Relaxed structures: CaGa2Sn

Films of CaGa2Sn were cut with (001) or (100) faces. Each has the bulk's composition, and bare surfaces. Indices refer to the conventional cell of the ordered crystal (Pnma). The in-plane lattice was held at the bulk's, and all atoms relaxed.

CaGa2Sn (Pnma), relaxed in PBEsol:
{"group": "Pnma", "cell": {"a": 7.136, "b": 4.572, "c": 11.25}, "sites": [["Ca", "4c", 0.1509, 0.25, 0.8557], ["Ga", "4c", 0.0205, 0.25, 0.3355], ["Ga", "4c", 0.1449, 0.25, 0.1308], ["Sn", "4c", 0.167, 0.25, 0.5629]]}

CaGa2Sn (Pnma), relaxed in r2SCAN+D3(BJ):
{"group": "Pnma", "cell": {"a": 7.204, "b": 4.556, "c": 11.239}, "sites": [["Ca", "4c", 0.1418, 0.25, 0.8599], ["Ga", "4c", 0.0268, 0.25, 0.3386], ["Ga", "4c", 0.155, 0.25, 0.137], ["Sn", "4c", 0.1652, 0.25, 0.566]]}

The (001) surface of CaGa2Sn (Pnma), 11.3 Å film, relaxed in r2SCAN:
16
Lattice="7.2689 0 0 0 4.5947 0 0 0 22.8343" pbc="T T F"
Sn 2.609 3.446 6.215
Ga 1.204 1.149 7.304
Ca 6.178 3.446 7.358
Ga 3.833 1.149 7.467
Ga 0.111 1.149 9.579
Ga 4.666 1.149 9.822
Ca 2.473 3.446 9.779
Sn 5.972 3.446 10.697
Sn 1.296 1.149 12.137
Ga 2.603 3.446 13.012
Ca 4.796 1.149 13.055
Ga 7.158 3.446 13.255
Ga 3.436 3.446 15.368
Ca 1.091 1.149 15.476
Ga 6.065 3.446 15.531
Sn 4.66 1.149 16.62

The (001) surface of CaGa2Sn (Pnma), 11.3 Å film, relaxed in PBEsol:
16
Lattice="7.1361 0 0 0 4.5722 0 0 0 22.8343" pbc="T T F"
Sn 2.524 3.429 6.264
Ga 1.104 1.143 7.287
Ca 6.004 3.429 7.427
Ga 3.752 1.143 7.512
Ga 0.024 1.143 9.578
Ca 2.316 3.429 9.738
Ga 4.429 1.143 9.935
Sn 5.804 3.429 10.755
Sn 1.332 1.143 12.08
Ga 2.707 3.429 12.899
Ca 4.82 1.143 13.096
Ga 7.112 3.429 13.256
Ga 3.384 3.429 15.322
Ca 1.132 1.143 15.408
Ga 6.032 3.429 15.547
Sn 4.612 1.143 16.57

The (001) surface of CaGa2Sn (Pnma), 11.3 Å film, relaxed in r2SCAN+D3(BJ):
16
Lattice="7.2053 0 0 0 4.5562 0 0 0 22.8343" pbc="T T F"
Sn 2.577 3.417 6.222
Ga 1.18 1.139 7.315
Ca 6.112 3.417 7.37
Ga 3.801 1.139 7.48
Ga 0.101 1.139 9.587
Ga 4.596 1.139 9.842
Ca 2.433 3.417 9.775
Sn 5.906 3.417 10.708
Sn 1.3 1.139 12.126
Ga 2.609 3.417 12.992
Ca 4.772 1.139 13.059
Ga 7.105 3.417 13.247
Ga 3.404 3.417 15.355
Ca 1.093 1.139 15.464
Ga 6.026 3.417 15.519
Sn 4.628 1.139 16.612

The (100) surface of CaGa2Sn (Pnma), 10.7 Å film, relaxed in r2SCAN:
24
Lattice="4.5947 0 0 0 11.3087 0 0 0 22.5171" pbc="T T F"
Ca 3.446 2.566 6.536
Sn 3.446 5.763 6.531
Ga 1.149 0.494 6.576
Ga 3.446 10.723 7.201
Ga 1.149 4.406 7.569
Ga 3.446 8.211 7.762
Sn 1.149 6.792 9.019
Ca 1.149 9.967 9.422
Sn 3.446 1.071 9.468
Ca 3.446 4.421 9.992
Ga 3.446 7.634 10.454
Ga 1.149 1.48 10.88
Ga 3.446 9.829 11.637
Ga 1.149 3.675 12.063
Ca 1.149 6.888 12.525
Sn 1.149 10.238 13.049
Ca 3.446 1.342 13.095
Sn 3.446 4.517 13.498
Ga 1.149 3.097 14.755
Ga 3.446 6.903 14.948
Ga 1.149 0.586 15.316
Ga 3.446 10.815 15.941
Sn 1.149 5.546 15.986
Ca 1.149 8.743 15.981

The (100) surface of CaGa2Sn (Pnma), 10.7 Å film, relaxed in PBEsol:
24
Lattice="4.5722 0 0 0 11.2499 0 0 0 22.5171" pbc="T T F"
Ca 3.429 2.508 6.577
Ga 1.143 0.519 6.727
Sn 3.429 5.631 6.659
Ga 3.429 10.611 7.201
Ga 1.143 4.205 7.723
Ga 3.429 8.117 7.8
Sn 1.143 6.694 9.028
Ca 1.143 9.85 9.43
Sn 3.429 1.027 9.466
Ca 3.429 4.37 10.031
Ga 3.429 7.587 10.485
Ga 1.143 1.394 10.933
Ga 3.429 9.856 11.584
Ga 1.143 3.662 12.032
Ca 1.143 6.88 12.486
Ca 3.429 1.4 13.087
Sn 1.143 10.223 13.051
Sn 3.429 4.555 13.489
Ga 1.143 3.133 14.718
Ga 3.429 7.045 14.794
Ga 1.143 0.639 15.316
Ga 3.429 10.731 15.79
Sn 1.143 5.619 15.858
Ca 1.143 8.741 15.94

The (100) surface of CaGa2Sn (Pnma), 10.7 Å film, relaxed in r2SCAN+D3(BJ):
24
Lattice="4.5562 0 0 0 11.2394 0 0 0 22.5171" pbc="T T F"
Ca 3.417 2.533 6.535
Ga 1.139 0.472 6.593
Sn 3.417 5.709 6.552
Ga 3.417 10.636 7.21
Ga 1.139 4.342 7.605
Ga 3.417 8.145 7.779
Sn 1.139 6.73 9.036
Ca 1.139 9.893 9.437
Sn 3.417 1.056 9.465
Ca 3.417 4.378 9.996
Ga 3.417 7.579 10.465
Ga 1.139 1.471 10.878
Ga 3.417 9.769 11.639
Ga 1.139 3.661 12.052
Ca 1.139 6.861 12.522
Ca 3.417 1.346 13.08
Sn 1.139 10.183 13.052
Sn 3.417 4.509 13.481
Ga 1.139 3.095 14.738
Ga 3.417 6.897 14.912
Ga 1.139 0.603 15.307
Ga 3.417 10.767 15.924
Sn 1.139 5.53 15.965
Ca 1.139 8.707 15.982
